Relaxed structures: Ag2HgGeSe3Te

In Ag2HgGeSe3Te, one Ag atom in 8 was replaced by Cu or Cd. All runs used one cell of 32 atoms, in which the atoms and the lattice relaxed.

Ag2HgGeSe3Te (Cm), relaxed in PBEsol:
{"group": "Cm", "cell": {"a": 8.584, "b": 8.409, "c": 7.305, "beta": 124.94}, "sites": [["Ag", "4b", 0.4881, 0.2701, 0.9993], ["Ge", "2a", 0.0248, 0, 0.5195], ["Hg", "2a", 0.0216, 0.5, 0.5143], ["Se", "2a", 0.1359, 0, 0.2847], ["Se", "4b", 0.126, 0.2295, 0.7606], ["Te", "2a", 0.1541, 0.5, 0.2445]]}

Cu substituting for Ag in Ag2HgGeSe3Te (Cm), 1 in 8, relaxed in r2SCAN:
32
Lattice="8.6155 -0.0107 0.0215 -4.233 8.4359 6.0017 -4.2119 -8.442 6.0252" pbc="T T T"
Se 6.492 1.961 1.497
Ge 6.323 -0.017 2.835
Hg 2.056 -0.014 2.859
Hg 6.426 4.222 3.067
Se 0.145 -4.195 4.165
Se 4.42 -0.031 4.254
Te -0.243 -0.108 4.445
Te 4.111 -4.228 4.531
Se 0.169 4.352 4.452
Te 4.092 4.177 4.595
Ag 0.213 2.18 5.915
Ag -4.133 -6.513 6.034
Ag 0.169 -6.065 6.009
Ag -4.095 -1.927 6.034
Ag -4.102 1.857 6.05
Cu 0.111 6.224 5.979
Ag 0.212 -2.378 6.067
Ag -4.155 6.478 6.103
Se 2.103 6.524 7.322
Se -1.896 6.119 7.353
Se -2.031 -6.08 7.524
Se -1.992 -2.274 7.541
Se 2.322 -1.957 7.541
Se 2.292 1.852 7.503
Se -1.961 2.257 7.471
Ge -2.107 4.219 8.842
Hg 2.106 4.235 8.845
Ge -2.148 -4.176 8.987
Hg -2.182 0.033 9.026
Ge 2.163 -0.04 8.97
Se 0.227 -0.051 10.344
Te -4.446 -0.05 10.661

Cu substituting for Ag in Ag2HgGeSe3Te (Cm), 1 in 8, relaxed in PBEsol:
32
Lattice="8.5464 -0.006 0.0142 -4.1993 8.4227 5.9033 -4.1875 -8.4282 5.9191" pbc="T T T"
Se 6.422 1.972 1.436
Hg 2.089 -0.023 2.794
Ge 6.285 -0.017 2.794
Hg 6.406 4.207 2.976
Se 0.13 -4.177 4.163
Se 4.381 -0.02 4.237
Te -0.193 -0.062 4.387
Se 0.151 4.346 4.408
Te 4.103 -4.22 4.462
Te 4.088 4.187 4.516
Ag 0.168 2.207 5.832
Ag -4.123 -6.469 5.948
Ag 0.145 -6.108 5.867
Ag 0.17 -2.294 5.937
Ag -4.108 -1.949 5.929
Ag -4.104 1.904 5.943
Cu 0.11 6.208 5.895
Ag -4.134 6.46 5.981
Se -1.899 6.125 7.207
Se 2.098 6.489 7.189
Se 2.249 1.873 7.341
Se -1.975 2.228 7.329
Se -2.011 -6.102 7.357
Se -2.001 -2.263 7.367
Se 2.269 -1.968 7.377
Ge -2.1 4.208 8.701
Hg 2.135 4.22 8.694
Ge -2.142 -4.181 8.819
Ge 2.139 -0.036 8.812
Hg -2.138 0.003 8.854
Se 0.202 -0.024 10.213
Te -4.389 -0.071 10.49

Cd substituting for Ag in Ag2HgGeSe3Te (Cm), 1 in 8, relaxed in r2SCAN:
32
Lattice="8.681 -0.0056 0.021 -4.2603 8.6304 5.9915 -4.2495 -8.6333 6.0032" pbc="T T T"
Se 6.56 -2.002 1.491
Se 6.618 1.954 1.478
Ge 6.389 0.004 2.881
Hg 2.051 0.133 2.966
Se 0.13 -4.321 4.23
Se 4.462 -0.012 4.285
Se 0.086 4.3 4.271
Te -0.259 -0.065 4.527
Te 4.133 -4.297 4.556
Te 4.1 4.263 4.594
Ag -4.111 -6.62 5.96
Ag 0.216 -2.396 6.016
Ag -4.101 -1.967 5.999
Ag -4.102 1.927 6.022
Ag 0.209 2.278 5.952
Cd 0.115 6.341 5.973
Ag -4.165 6.614 5.962
Ag 0.222 -6.181 6.085
Se -2.026 -6.208 7.497
Se -1.994 -2.344 7.503
Se 2.354 -1.994 7.48
Se 2.33 1.881 7.457
Se -1.979 2.346 7.47
Se -2.07 6.297 7.518
Hg 1.997 -4.332 8.809
Ge -2.167 -4.275 8.932
Ge 2.145 -0.05 8.889
Hg -2.13 0.007 8.897
Hg 2.117 4.191 8.871
Ge -2.156 4.283 8.889
Se 0.237 -0.015 10.318
Te -4.459 0.115 10.514

Cd substituting for Ag in Ag2HgGeSe3Te (Cm), 1 in 8, relaxed in PBEsol:
32
Lattice="8.6094 -0.0033 0.0153 -4.2267 8.5717 5.9106 -4.2204 -8.5734 5.9174" pbc="T T T"
Se 6.56 1.975 1.431
Se 6.52 -2.006 1.457
Ge 6.338 0.016 2.846
Hg 2.066 0.097 2.904
Se 0.109 -4.293 4.231
Se 0.073 4.254 4.237
Se 4.41 -0.009 4.273
Te 4.116 -4.27 4.501
Te -0.225 -0.037 4.479
Te 4.093 4.235 4.527
Ag -4.098 -6.563 5.883
Ag 0.195 -2.335 5.913
Ag -4.096 -1.975 5.913
Ag -4.098 1.94 5.937
Ag 0.187 2.268 5.893
Cd 0.112 6.306 5.89
Ag -4.153 6.556 5.866
Ag 0.204 -6.186 5.994
Se -1.988 -2.307 7.348
Se 2.318 -1.998 7.335
Se 2.301 1.915 7.331
Se -1.983 2.301 7.34
Se -2.015 -6.209 7.357
Se -2.078 6.278 7.391
Hg 2.039 -4.287 8.708
Ge -2.15 -4.253 8.784
Hg -2.1 -0.009 8.763
Ge 2.11 -0.042 8.752
Ge -2.152 4.249 8.769
Hg 2.132 4.189 8.76
Se 0.204 -0.004 10.21
Te -4.41 0.117 10.363
